Relaxed structures from a DFT study of Mg on B's site in BN (P63/mmc)

They can include metastable forms and reference structures, such as a clean host or a free molecule. Learned potentials proposed many of the starting structures, and made any amorphous part.

A periodic cell (B99MgN100, atomic moments summing to 0.8 μB), relaxed in r2SCAN+rVV10:
200
Lattice="12.5026 0 0 6.2513 10.8276 0 0 0 13.0573" pbc="T T T"
N 8.733 0.727 1.542
N 11.141 0.662 1.52
B 9.978 1.47 1.498
N 11.234 5.099 1.541
N 8.784 9.348 1.544
N 16.248 9.37 1.538
B 17.514 10.078 1.501
N 3.775 0.712 1.577
N 6.254 0.722 1.599
B 5.004 1.441 1.598
B 7.491 1.452 1.585
N 4.991 2.885 1.628
N 7.49 2.894 1.601
N 9.988 2.91 1.553
B 3.729 3.598 1.644
B 6.237 3.608 1.62
B 8.74 3.619 1.581
B 11.247 3.662 1.622
N 3.742 5.047 1.622
N 6.242 5.05 1.628
N 8.742 5.061 1.598
N 13.754 5.078 1.569
B 4.991 5.766 1.615
B 7.492 5.772 1.61
B 9.991 5.792 1.564
B 12.501 5.792 1.565
B 15.001 5.779 1.591
N 5 7.21 1.593
N 7.502 7.209 1.597
N 10.007 7.223 1.572
N 12.509 7.233 1.584
N 15.005 7.222 1.592
B 6.254 7.93 1.58
B 8.76 7.925 1.564
B 11.258 7.944 1.578
B 13.758 7.947 1.587
B 16.255 7.931 1.576
N 6.264 9.366 1.563
N 11.268 9.383 1.587
N 13.76 9.389 1.588
B 7.547 10.079 1.644
B 10.017 10.097 1.57
B 12.51 10.108 1.59
B 15.006 10.109 1.551
B 2.503 1.41 1.702
N 2.482 2.877 1.704
B 13.726 3.626 1.683
N 12.462 3.029 1.845
N 1.358 0.616 1.888
Mg 12.411 1.402 2.847
B 6.252 0.72 4.903
B 8.745 0.718 4.946
N 5.003 1.443 4.925
N 7.503 1.443 4.914
B 5.003 2.887 4.924
B 7.502 2.887 4.916
N 6.253 3.609 4.907
N 8.754 3.609 4.939
B 3.752 5.053 4.923
B 6.253 5.053 4.902
B 8.753 5.055 4.917
N 5.002 5.775 4.905
N 7.503 5.775 4.904
N 10.004 5.775 4.92
N 12.504 5.776 4.938
N 15.004 5.775 4.924
B 5.002 7.217 4.914
B 7.504 7.217 4.916
B 10.005 7.219 4.904
B 12.504 7.22 4.9
B 15.003 7.218 4.902
N 6.253 7.94 4.937
N 8.754 7.939 4.92
N 11.254 7.94 4.894
N 13.754 7.94 4.893
N 16.254 7.94 4.912
B 11.255 9.383 4.9
B 13.751 9.382 4.895
B 16.247 9.378 4.945
N 10.004 10.105 4.938
N 12.504 10.105 4.893
N 15.004 10.105 4.924
B 3.759 0.719 4.963
N 2.506 1.443 5.042
N 10.001 1.443 5.013
N 12.502 1.443 5
B 2.507 2.89 5.011
B 9.998 2.893 5
N 3.752 3.609 4.951
N 11.252 3.612 5.034
N 13.756 3.612 5.041
B 11.253 5.061 4.96
B 13.755 5.06 4.964
B 6.255 9.376 4.999
B 8.76 9.379 4.96
N 7.505 10.102 5.035
N 17.503 10.104 5.012
B 1.277 0.708 5.066
B 11.23 0.708 5.078
B 12.505 2.916 5.069
N 1.251 0.722 8.202
N 3.751 0.722 8.192
N 6.252 0.722 8.175
N 8.752 0.722 8.181
N 11.253 0.722 8.192
B 2.502 1.444 8.206
B 5.002 1.444 8.186
B 7.501 1.444 8.181
B 10.001 1.444 8.196
B 12.504 1.444 8.213
N 2.501 2.887 8.203
N 5.002 2.887 8.183
N 7.502 2.887 8.178
N 10.002 2.887 8.194
N 12.503 2.887 8.202
B 3.752 3.609 8.193
B 6.252 3.609 8.179
B 8.751 3.609 8.186
B 11.252 3.61 8.201
B 13.754 3.61 8.205
N 3.752 5.053 8.181
N 6.252 5.053 8.173
N 8.752 5.053 8.178
N 11.253 5.053 8.188
N 13.754 5.053 8.191
B 5.002 5.774 8.177
B 7.502 5.774 8.177
B 10.002 5.775 8.183
B 12.503 5.775 8.187
B 15.004 5.774 8.184
N 5.002 7.218 8.175
N 7.502 7.218 8.176
N 10.003 7.218 8.175
N 12.503 7.218 8.172
N 15.004 7.218 8.172
B 6.252 7.939 8.184
B 8.752 7.939 8.182
B 11.253 7.94 8.175
B 13.753 7.94 8.173
B 16.254 7.939 8.178
N 6.252 9.383 8.192
N 8.752 9.384 8.188
N 11.253 9.384 8.173
N 13.754 9.384 8.168
N 16.254 9.384 8.179
B 7.503 10.104 8.2
B 10.003 10.105 8.188
B 12.503 10.106 8.174
B 15.003 10.105 8.179
B 17.504 10.104 8.194
B 1.25 0.723 11.443
B 3.751 0.722 11.436
B 6.252 0.722 11.418
B 8.754 0.722 11.414
B 11.256 0.723 11.429
N 2.501 1.443 11.444
N 5.002 1.443 11.427
N 7.503 1.443 11.413
N 10.003 1.444 11.418
N 12.504 1.443 11.425
B 2.501 2.886 11.448
B 5.002 2.887 11.432
B 7.503 2.887 11.42
B 10.004 2.887 11.427
B 12.504 2.885 11.444
N 3.752 3.609 11.437
N 6.252 3.609 11.423
N 8.753 3.609 11.418
N 11.254 3.608 11.43
N 13.754 3.608 11.443
B 3.752 5.052 11.43
B 6.252 5.052 11.422
B 8.753 5.052 11.419
B 11.254 5.051 11.425
B 13.754 5.051 11.433
N 5.002 5.774 11.42
N 7.502 5.774 11.416
N 10.003 5.774 11.414
N 12.503 5.774 11.418
N 15.004 5.774 11.422
B 5.003 7.218 11.415
B 7.503 7.218 11.416
B 10.003 7.218 11.414
B 12.503 7.217 11.413
B 15.004 7.217 11.414
N 6.253 7.939 11.413
N 8.753 7.939 11.413
N 11.253 7.94 11.409
N 13.754 7.94 11.408
N 16.255 7.939 11.407
B 6.253 9.384 11.423
B 8.752 9.384 11.425
B 11.253 9.384 11.415
B 13.754 9.383 11.408
B 16.255 9.384 11.409
N 7.503 10.105 11.428
N 10.003 10.105 11.42
N 12.504 10.105 11.411
N 15.004 10.105 11.405
N 17.505 10.105 11.416

A periodic cell (B47MgN48, charge -1), relaxed in r2SCAN+rVV10:
96
Lattice="3.7508 -6.4965 6.5286 -7.5016 0 6.5286 -5.001 -8.662 0" pbc="T T T"
B -1.278 -0.715 1.447
N -3.747 -3.588 1.543
B -2.507 -2.888 1.548
N -2.52 -1.464 1.497
N -1.252 -3.613 1.603
B -0.005 -2.876 1.598
N 0.005 -1.44 1.588
B -3.697 -9.399 1.699
B -1.272 -5.061 1.672
B -2.479 -7.26 1.811
N -2.509 -5.782 1.799
B -3.781 -5.02 1.809
N -3.579 -8.067 2.072
N -5.027 -5.572 2.079
Mg -5.195 -7.338 2.704
B -3.746 -12.272 4.895
N -4.999 -11.549 4.907
N -2.497 -11.549 4.899
B -7.506 -10.108 4.907
B -2.494 -10.11 4.938
N -8.751 -9.383 4.889
N -1.248 -9.383 4.903
B -8.759 -7.941 4.923
B -1.244 -7.941 4.925
N -5.004 -7.22 4.93
N 0.003 -7.217 4.881
B 0.004 -5.773 4.888
N -1.248 -5.051 4.916
N 1.252 -5.051 4.867
B -6.252 -3.604 4.938
B -3.75 -3.606 4.933
B -1.248 -3.609 4.903
N -5 -2.887 4.905
N -2.499 -2.886 4.9
B -5.003 -1.442 4.887
B -4.995 -10.111 4.953
N -6.25 -9.384 4.956
N -3.748 -9.387 4.991
B -3.728 -7.951 4.98
B -6.269 -7.95 5.02
N -7.502 -7.217 4.974
N -2.494 -7.216 4.997
B -7.504 -5.767 4.977
B -5 -5.752 4.99
B -2.495 -5.772 4.967
N -6.253 -5.049 5.012
N -3.747 -5.05 5.002
N -2.596 -14.486 7.853
B -3.763 -13.738 7.988
N -9.964 -10.146 8.024
N -2.518 -10.061 8.025
N -6.248 -12.273 8.131
N -3.745 -12.268 8.126
B -7.493 -11.557 8.124
B -4.984 -11.557 8.124
N -7.484 -10.117 8.1
N -4.998 -10.105 8.119
B -8.734 -9.393 8.071
B -6.241 -9.388 8.116
B -3.755 -9.366 8.075
B -1.252 -9.373 8.062
N -8.713 -7.948 8.085
N -6.239 -7.941 8.109
N -3.758 -7.922 8.118
N -1.26 -7.93 8.086
B -7.49 -7.221 8.118
B -5.002 -7.211 8.146
B -2.502 -7.214 8.128
B -0.007 -7.217 8.05
N -0.039 -5.775 8.055
B -1.264 -5.055 8.127
N -6.253 -3.613 8.148
N -3.742 -3.623 8.132
B -4.99 -2.905 8.093
B -2.485 -11.501 8.235
N -7.506 -5.777 8.168
N -5.01 -5.771 8.164
N -2.514 -5.775 8.167
B -3.756 -5.058 8.164
B -6.263 -5.05 8.164
B -7.504 -14.435 11.416
N -8.749 -13.713 11.393
N -6.25 -13.714 11.432
B -8.749 -12.274 11.42
B -6.252 -12.271 11.44
N -7.499 -11.549 11.417
B -7.499 -10.106 11.417
B -5 -10.103 11.428
N -6.249 -9.383 11.398
N -3.749 -9.383 11.426
B -6.247 -7.938 11.396
B -3.75 -7.937 11.407
N -4.998 -7.218 11.385
N -2.498 -7.217 11.406
B -4.997 -5.772 11.418
N -5 -11.548 11.456

A periodic cell (B47MgN48, charge +1, net moment 2 μB), relaxed in HSE06:
96
Lattice="3.7508 -6.4965 6.5286 -7.5016 0 6.5286 -5.001 -8.662 0" pbc="T T T"
B -3.74 -9.422 1.544
N -2.494 -5.77 1.515
B -3.735 -5.033 1.527
N -3.747 -3.597 1.534
N -1.248 -3.611 1.547
B -2.496 -2.889 1.533
B 0.003 -2.896 1.545
N -2.51 -1.453 1.522
N 0 -1.453 1.502
B -1.258 -0.746 1.508
N -6.355 -7.992 1.646
B -2.464 -7.208 1.553
B -1.241 -5.051 1.552
N -3.641 -8.005 1.72
N -5.01 -5.657 1.679
Mg -5.034 -7.217 2.899
B -3.749 -12.272 4.885
N -2.498 -11.55 4.885
N -5.002 -11.548 4.905
B -7.509 -10.109 4.931
B -2.491 -10.113 4.92
N -8.752 -9.385 4.904
N -1.248 -9.385 4.893
B -8.762 -7.944 4.92
B -1.24 -7.944 4.914
N 0.002 -7.219 4.872
B 0.002 -5.775 4.879
N -1.251 -5.052 4.904
N 1.249 -5.051 4.866
B -6.252 -3.599 4.914
B -3.752 -3.601 4.931
B -1.252 -3.608 4.905
N -5 -2.885 4.901
N -2.502 -2.886 4.909
B -5.006 -1.44 4.882
B -5 -10.114 4.968
N -6.251 -9.385 4.988
N -3.748 -9.386 4.983
B -3.721 -7.956 5.048
N -7.503 -7.219 4.981
N -5.001 -7.218 4.988
N -2.497 -7.219 4.982
B -7.509 -5.77 4.959
B -2.492 -5.771 4.967
N -6.251 -5.05 4.979
N -3.749 -5.051 4.989
B -6.28 -7.956 5.055
B -5.001 -5.741 5.052
N -3.767 -12.262 8.045
B -3.79 -13.703 8.051
N -6.261 -12.268 8.136
B -5.016 -11.542 8.105
B -2.531 -11.52 8.066
N -9.991 -10.124 8.104
N -5.009 -10.101 8.141
N -2.515 -10.083 8.093
B -8.746 -9.388 8.127
B -3.766 -9.372 8.135
B -1.254 -9.377 8.093
N -8.732 -7.942 8.109
N -1.253 -7.939 8.115
B -7.489 -7.215 8.139
B -2.501 -7.215 8.149
B -0.008 -7.218 8.083
N -7.498 -5.774 8.13
N -0.026 -5.774 8.08
B -1.267 -5.047 8.127
N -6.25 -3.613 8.125
B -4.996 -2.902 8.134
B -7.507 -11.548 8.155
N -7.502 -10.105 8.15
B -6.255 -9.381 8.158
N -6.246 -7.937 8.157
N -3.753 -7.933 8.155
B -4.999 -7.215 8.175
N -5.003 -5.775 8.167
N -2.508 -5.776 8.159
B -6.25 -5.053 8.15
B -3.753 -5.055 8.171
N -3.75 -3.616 8.161
B -7.505 -14.435 11.388
N -8.752 -13.716 11.374
N -6.251 -13.715 11.412
B -8.749 -12.276 11.392
B -6.252 -12.272 11.405
N -7.5 -11.55 11.393
N -4.999 -11.55 11.42
B -7.497 -10.108 11.394
B -5.001 -10.104 11.396
N -6.249 -9.384 11.381
N -3.749 -9.384 11.398
B -6.248 -7.941 11.383
B -3.752 -7.939 11.385
N -5 -7.217 11.378
N -2.502 -7.217 11.392
B -5.001 -5.773 11.382

A periodic cell (B47MgN48, net moment 1 μB), relaxed in HSE06:
96
Lattice="3.7508 -6.4965 6.5286 -7.5016 0 6.5286 -5.001 -8.662 0" pbc="T T T"
N -6.387 -8.008 1.548
N -2.505 -1.451 1.53
N 0.012 -1.464 1.544
B -1.237 -0.764 1.494
B -3.696 -9.413 1.606
B -1.273 -5.069 1.62
B -3.779 -5.037 1.635
N -3.749 -3.583 1.553
N -1.254 -3.62 1.585
B -2.502 -2.893 1.558
B -0.001 -2.902 1.575
B -2.494 -7.261 1.654
N -2.517 -5.788 1.663
N -5.041 -5.641 1.748
N -3.645 -8.045 1.788
Mg -5.042 -7.237 2.786
B -3.748 -12.272 4.887
N -5.001 -11.548 4.899
N -2.499 -11.55 4.89
B -7.509 -10.109 4.91
B -4.998 -10.112 4.943
B -2.493 -10.112 4.918
N -8.752 -9.384 4.894
N -6.252 -9.384 4.95
N -1.248 -9.384 4.896
B -8.762 -7.942 4.915
B -1.242 -7.944 4.91
N -5.001 -7.218 4.928
N 0.002 -7.217 4.877
B -7.507 -5.769 4.949
B -2.495 -5.772 4.947
B 0.002 -5.774 4.881
N -1.25 -5.052 4.903
N 1.251 -5.052 4.873
B -6.253 -3.601 4.916
B -3.752 -3.603 4.92
B -1.25 -3.609 4.897
N -5.001 -2.886 4.901
N -2.501 -2.886 4.9
B -5.005 -1.441 4.887
N -3.749 -9.386 4.968
B -6.275 -7.953 5.007
B -3.724 -7.955 5
N -7.502 -7.218 4.954
N -2.497 -7.218 4.969
B -5.001 -5.746 5.005
N -3.749 -5.05 4.972
N -6.252 -5.05 4.97
B -3.791 -13.675 8.03
N -6.252 -12.264 8.128
N -3.763 -12.243 8.071
B -7.499 -11.551 8.133
B -5.006 -11.532 8.108
B -2.499 -11.487 8.12
N -9.966 -10.155 8.067
N -7.489 -10.112 8.123
N -5.003 -10.091 8.125
N -2.52 -10.048 8.069
B -8.738 -9.397 8.098
B -6.249 -9.38 8.133
B -3.76 -9.352 8.107
B -1.251 -9.363 8.086
N -8.72 -7.954 8.093
N -6.244 -7.938 8.128
N -3.756 -7.915 8.129
N -1.247 -7.919 8.102
B -7.496 -7.222 8.125
B -5.004 -7.208 8.15
B -2.498 -7.207 8.132
B 0.002 -7.207 8.079
N -7.509 -5.779 8.145
N -2.506 -5.769 8.148
N -0.023 -5.76 8.08
B -6.262 -5.058 8.148
B -1.266 -5.04 8.126
N -6.253 -3.623 8.129
N -3.741 -3.623 8.135
B -4.99 -2.914 8.107
N -5.006 -5.772 8.15
B -3.753 -5.055 8.153
B -7.504 -14.435 11.414
N -8.751 -13.715 11.394
N -6.251 -13.714 11.42
B -8.75 -12.274 11.417
B -6.253 -12.271 11.424
N -7.501 -11.55 11.408
N -4.999 -11.549 11.432
B -7.499 -10.108 11.409
B -5.001 -10.104 11.411
N -6.25 -9.383 11.394
N -3.75 -9.383 11.41
B -6.249 -7.94 11.393
B -3.75 -7.938 11.399
N -5 -7.218 11.39
N -2.501 -7.217 11.4
B -4.998 -5.773 11.399

A periodic cell (B47MgN48, charge -1), relaxed in HSE06:
96
Lattice="3.7508 -6.4965 6.5286 -7.5016 0 6.5286 -5.001 -8.662 0" pbc="T T T"
Mg -4.844 -7.305 0.59
B -3.772 -5.004 1.602
B -1.303 -0.728 1.591
N -2.503 -5.775 1.663
B -1.264 -5.057 1.674
N -1.251 -3.609 1.704
B -0.004 -2.874 1.669
N -0.001 -1.442 1.653
B -3.707 -9.397 1.751
N -3.618 -8.017 1.849
B -2.467 -7.25 1.756
N -3.749 -3.573 1.813
B -2.507 -2.883 1.803
N -2.53 -1.463 1.808
B -3.757 -12.268 4.844
N -2.505 -11.547 4.822
N 1.246 -5.052 4.825
N -5.004 -11.548 4.878
B -7.501 -10.105 4.907
B -5.003 -10.102 4.885
B -2.505 -10.101 4.866
N -8.754 -9.382 4.907
N -6.253 -9.382 4.902
N -3.752 -9.384 4.891
N -1.251 -9.383 4.888
B -8.746 -7.941 4.875
B -6.248 -7.939 4.888
B -3.754 -7.938 4.882
B -1.254 -7.939 4.904
N -7.501 -7.218 4.883
N -5.002 -7.218 4.904
N -2.501 -7.217 4.916
N -0.001 -7.217 4.894
B -7.5 -5.775 4.876
B -5.001 -5.778 4.898
B -2.504 -5.775 4.91
B -0.006 -5.774 4.875
N -6.252 -5.053 4.896
N -3.752 -5.053 4.92
N -1.252 -5.053 4.905
B -6.252 -3.611 4.898
B -3.75 -3.611 4.917
B -1.252 -3.609 4.901
N -5.002 -2.888 4.919
N -2.501 -2.886 4.925
B -4.997 -1.448 4.898
N -2.677 -14.547 7.792
N -1.243 -12.065 7.809
B -3.784 -13.75 8.021
N -3.75 -12.272 8.03
B -2.486 -11.502 8.027
B -4.983 -11.559 8.124
N -6.249 -12.274 8.159
B -7.491 -11.557 8.161
N -9.965 -10.147 8.221
N -7.482 -10.117 8.166
N -4.997 -10.106 8.16
N -2.525 -10.063 8.243
B -8.73 -9.396 8.209
B -6.238 -9.389 8.161
B -3.758 -9.365 8.209
N -8.697 -7.953 8.227
N -6.235 -7.943 8.164
N -3.761 -7.924 8.208
B -7.479 -7.221 8.184
B -5.001 -7.211 8.174
B -2.509 -7.216 8.233
N -7.499 -5.775 8.182
N -5.008 -5.77 8.168
N -2.519 -5.775 8.215
N -0.049 -5.775 8.241
B -3.757 -5.057 8.172
B -1.269 -5.055 8.21
B -6.259 -5.049 8.172
N -6.25 -3.612 8.178
N -3.742 -3.623 8.164
B -4.988 -2.905 8.18
B -1.26 -9.371 8.294
N -1.268 -7.93 8.287
B -0.016 -7.216 8.292
B -7.485 -14.447 11.343
N -7.501 -11.546 11.348
N -8.749 -13.715 11.432
N -6.252 -13.714 11.372
B -6.25 -12.266 11.37
B -8.755 -12.247 11.369
N -5.002 -11.548 11.395
B -7.504 -10.101 11.392
B -5.003 -10.106 11.405
N -6.253 -9.383 11.407
N -3.753 -9.383 11.413
B -6.257 -7.941 11.399
B -3.755 -7.945 11.388
N -5.003 -7.221 11.358
N -2.501 -7.219 11.387
B -5.023 -5.785 11.376

A periodic cell (B47MgN48, charge -2, net moment 1 μB), relaxed in HSE06:
96
Lattice="3.7508 -6.4965 6.5286 -7.5016 0 6.5286 -5.001 -8.662 0" pbc="T T T"
N -2.495 -5.798 1.421
N 0.022 -1.438 1.427
B -1.256 -5.064 1.532
B -3.766 -5.022 1.527
N -3.742 -3.579 1.462
N -1.244 -3.613 1.539
B -2.503 -2.886 1.47
B 0.007 -2.877 1.537
N -2.523 -1.467 1.475
B -1.285 -0.725 1.534
N -6.361 -8.032 1.775
N -4.976 -5.632 1.777
Mg -4.673 -7.408 2.396
B -3.733 -7.953 4.596
N -5.02 -7.207 4.768
N -2.484 -7.208 4.846
B -5.012 -5.767 4.845
N -5.008 -11.551 4.933
B -7.509 -10.096 4.915
B -4.998 -10.106 4.904
B -2.511 -10.113 4.897
N -6.255 -9.379 4.896
N -3.755 -9.403 4.862
N -1.255 -9.383 4.867
B -6.267 -7.932 4.856
B -1.25 -7.933 4.873
N -7.512 -7.211 4.905
N 0.005 -7.214 4.903
B -7.509 -5.77 4.881
B -2.495 -5.78 4.88
B 0.004 -5.771 4.921
N -3.753 -5.053 4.869
N -6.259 -5.045 4.889
N -1.249 -5.046 4.908
B -6.256 -3.603 4.874
B -3.756 -3.61 4.875
B -1.255 -3.605 4.915
N -5.003 -2.887 4.874
N -2.507 -2.883 4.901
B -3.752 -12.271 4.954
N -2.505 -11.553 4.951
N -8.758 -9.381 4.966
B -8.771 -7.926 4.985
N 1.247 -5.049 4.951
B -5.021 -1.436 4.972
N -9.992 -7.203 5.106
N -6.257 -0.739 5.101
N -11.062 -8.052 7.252
B -9.942 -7.256 7.747
B -11.19 -9.418 7.754
N -9.971 -10.135 8.069
N -2.514 -10.073 8.112
B -8.73 -9.397 8.103
B -1.253 -9.374 8.065
N -8.711 -7.953 8.064
N -1.263 -7.933 8.097
B -0.01 -7.22 8.079
N -7.498 -5.779 8.137
N -0.036 -5.781 8.138
N -6.246 -3.611 8.143
B -3.757 -13.749 8.238
N -6.247 -12.276 8.221
B -7.489 -11.558 8.225
B -4.98 -11.562 8.225
B -2.473 -11.527 8.226
N -7.487 -10.115 8.204
N -4.995 -10.108 8.2
B -6.238 -9.392 8.207
B -3.751 -9.371 8.154
N -6.238 -7.946 8.204
N -3.757 -7.929 8.171
B -7.483 -7.224 8.155
B -4.998 -7.214 8.2
B -2.505 -7.215 8.152
N -5.006 -5.772 8.209
N -2.514 -5.776 8.184
B -6.254 -5.051 8.173
B -3.753 -5.058 8.22
B -1.263 -5.059 8.186
N -3.741 -3.618 8.23
B -4.988 -2.901 8.17
N -3.743 -12.276 8.259
N -5.005 -11.544 11.405
B -7.509 -10.11 11.436
B -5.005 -10.103 11.396
N -6.255 -9.381 11.408
N -3.755 -9.383 11.398
B -6.256 -12.279 11.514
N -7.508 -11.548 11.509
B -6.244 -7.933 11.45
B -3.742 -7.933 11.511
N -5 -7.214 11.513
B -8.759 -12.291 11.584
B -4.989 -5.76 11.585
N -8.767 -13.708 11.719
B -7.497 -14.44 12.116

A periodic cell (B47MgN48, charge -3), relaxed in HSE06:
96
Lattice="3.7508 -6.4965 6.5286 -7.5016 0 6.5286 -5.001 -8.662 0" pbc="T T T"
N -2.499 -5.795 1.438
N 0.017 -1.436 1.446
B -1.261 -5.069 1.543
B -3.767 -5.024 1.529
N -3.74 -3.579 1.485
B -2.501 -2.888 1.494
B 0.007 -2.869 1.548
N -2.523 -1.47 1.497
B -1.283 -0.725 1.535
N -1.243 -3.614 1.553
N -6.358 -8.025 1.727
N -4.981 -5.64 1.735
Mg -4.652 -7.422 2.365
B -3.725 -7.961 4.392
N -5.022 -7.206 4.777
N -2.482 -7.207 4.832
B -7.507 -10.093 4.913
B -4.989 -10.099 4.91
B -2.522 -10.108 4.899
N -6.258 -9.378 4.891
N -3.755 -9.405 4.852
N -1.256 -9.382 4.866
B -6.255 -7.924 4.867
B -1.26 -7.927 4.878
N -7.511 -7.208 4.914
N 0.005 -7.212 4.926
B -7.511 -5.769 4.893
B -5.013 -5.781 4.859
B -2.496 -5.792 4.886
B 0.003 -5.769 4.941
N -3.753 -5.053 4.867
N -6.262 -5.045 4.909
N -1.249 -5.046 4.934
B -6.258 -3.606 4.884
B -3.756 -3.615 4.878
B -1.253 -3.606 4.935
N -5.005 -2.89 4.876
N -2.508 -2.883 4.91
B -3.754 -12.27 4.97
N -5.009 -11.551 4.958
N -2.507 -11.554 4.965
N -8.759 -9.377 4.954
B -8.771 -7.921 4.972
N 1.248 -5.049 4.963
B -5.02 -1.437 4.959
N -11.051 -8.054 7.18
B -11.192 -9.373 7.832
B -9.974 -7.272 7.809
N -9.968 -10.131 8.084
N -2.513 -10.071 8.119
B -8.728 -9.399 8.11
B -1.252 -9.376 8.079
N -8.712 -7.958 8.076
N -1.262 -7.935 8.112
B -0.009 -7.223 8.091
N -7.497 -5.779 8.142
N -0.038 -5.783 8.143
N -6.245 -3.61 8.147
B -3.755 -13.751 8.216
N -6.246 -12.277 8.219
N -3.743 -12.277 8.242
B -7.488 -11.559 8.221
B -4.978 -11.564 8.219
B -2.471 -11.529 8.207
N -7.481 -10.118 8.2
N -4.994 -10.11 8.199
B -6.236 -9.392 8.203
B -3.751 -9.372 8.153
N -6.239 -7.946 8.201
N -3.756 -7.93 8.179
B -7.49 -7.226 8.155
B -4.998 -7.216 8.193
B -2.506 -7.216 8.155
N -5.005 -5.774 8.205
N -2.514 -5.776 8.187
B -6.254 -5.05 8.174
B -3.752 -5.057 8.217
B -1.262 -5.061 8.189
N -3.74 -3.618 8.223
B -4.988 -2.893 8.17
N -5.008 -11.54 11.406
B -7.516 -10.107 11.438
B -5.008 -10.101 11.404
N -6.258 -9.379 11.419
N -3.757 -9.383 11.402
B -6.259 -12.28 11.501
N -7.511 -11.547 11.505
B -6.247 -7.93 11.463
B -3.74 -7.931 11.501
N -5.001 -7.214 11.513
N -6.243 -13.697 11.593
B -8.762 -12.292 11.582
N -2.505 -7.238 11.591
B -4.987 -5.758 11.585
N -8.765 -13.709 11.699
B -7.484 -14.447 12.112

A periodic cell (B47MgN48, charge +1, net moment 2 μB), relaxed in DD-RSH-CAM:
96
Lattice="3.7508 -6.4965 6.5286 -7.5016 0 6.5286 -5.001 -8.662 0" pbc="T T T"
B -3.738 -9.43 1.548
N -2.494 -5.769 1.52
B -3.733 -5.029 1.531
N -3.746 -3.596 1.538
N -1.249 -3.611 1.548
B -2.497 -2.888 1.537
B 0.003 -2.898 1.548
N -2.51 -1.454 1.528
N -0.001 -1.453 1.511
B -1.261 -0.748 1.517
B -2.456 -7.207 1.553
B -1.24 -5.051 1.553
N -6.36 -7.992 1.66
N -3.631 -8.011 1.725
N -5.012 -5.65 1.687
Mg -5.029 -7.217 2.879
B -3.749 -12.271 4.891
N -2.498 -11.551 4.89
N -5.002 -11.548 4.912
B -7.51 -10.109 4.933
B -2.49 -10.113 4.921
N -8.753 -9.385 4.909
N -1.248 -9.385 4.897
B -8.762 -7.945 4.921
B -1.239 -7.945 4.915
N 0.002 -7.219 4.878
B 0.001 -5.776 4.886
N -1.251 -5.051 4.909
N 1.248 -5.051 4.873
B -6.252 -3.598 4.916
B -3.752 -3.6 4.933
B -1.252 -3.608 4.911
N -5 -2.884 4.907
N -2.503 -2.885 4.915
B -5.007 -1.44 4.889
B -5 -10.114 4.964
N -6.251 -9.384 4.981
N -3.748 -9.386 4.975
B -6.28 -7.956 5.036
B -3.721 -7.957 5.029
N -7.504 -7.219 4.975
N -5.001 -7.218 4.959
N -2.497 -7.219 4.974
B -7.508 -5.77 4.955
B -2.493 -5.771 4.962
B -5.001 -5.741 5.033
N -3.75 -5.051 4.981
N -6.251 -5.05 4.972
B -3.796 -13.703 8.062
N -6.263 -12.268 8.133
N -3.768 -12.261 8.054
B -5.019 -11.541 8.106
B -2.536 -11.514 8.072
N -9.991 -10.128 8.107
N -7.504 -10.104 8.147
N -5.011 -10.1 8.135
N -2.518 -10.081 8.093
B -8.747 -9.388 8.126
B -3.768 -9.37 8.129
B -1.255 -9.378 8.093
N -8.729 -7.94 8.109
N -6.244 -7.936 8.147
N -3.752 -7.932 8.144
N -1.252 -7.941 8.112
B -7.486 -7.216 8.134
B -2.499 -7.216 8.142
B -0.008 -7.217 8.086
N -7.496 -5.775 8.124
N -0.029 -5.773 8.083
B -6.249 -5.053 8.142
B -1.269 -5.047 8.125
N -6.249 -3.613 8.122
B -4.994 -2.905 8.132
B -7.508 -11.547 8.15
B -6.257 -9.38 8.151
B -4.998 -7.215 8.164
N -5.003 -5.776 8.156
N -2.508 -5.777 8.151
B -3.752 -5.057 8.162
N -3.75 -3.619 8.155
B -7.505 -14.435 11.393
N -8.752 -13.716 11.376
N -6.251 -13.715 11.417
B -8.749 -12.276 11.396
B -6.252 -12.272 11.411
N -7.5 -11.55 11.399
N -4.998 -11.55 11.425
B -7.497 -10.108 11.4
B -5 -10.105 11.403
N -6.249 -9.384 11.388
N -3.749 -9.384 11.404
B -6.248 -7.941 11.39
B -3.752 -7.939 11.392
N -5 -7.216 11.385
N -2.503 -7.216 11.399
B -5.001 -5.773 11.387
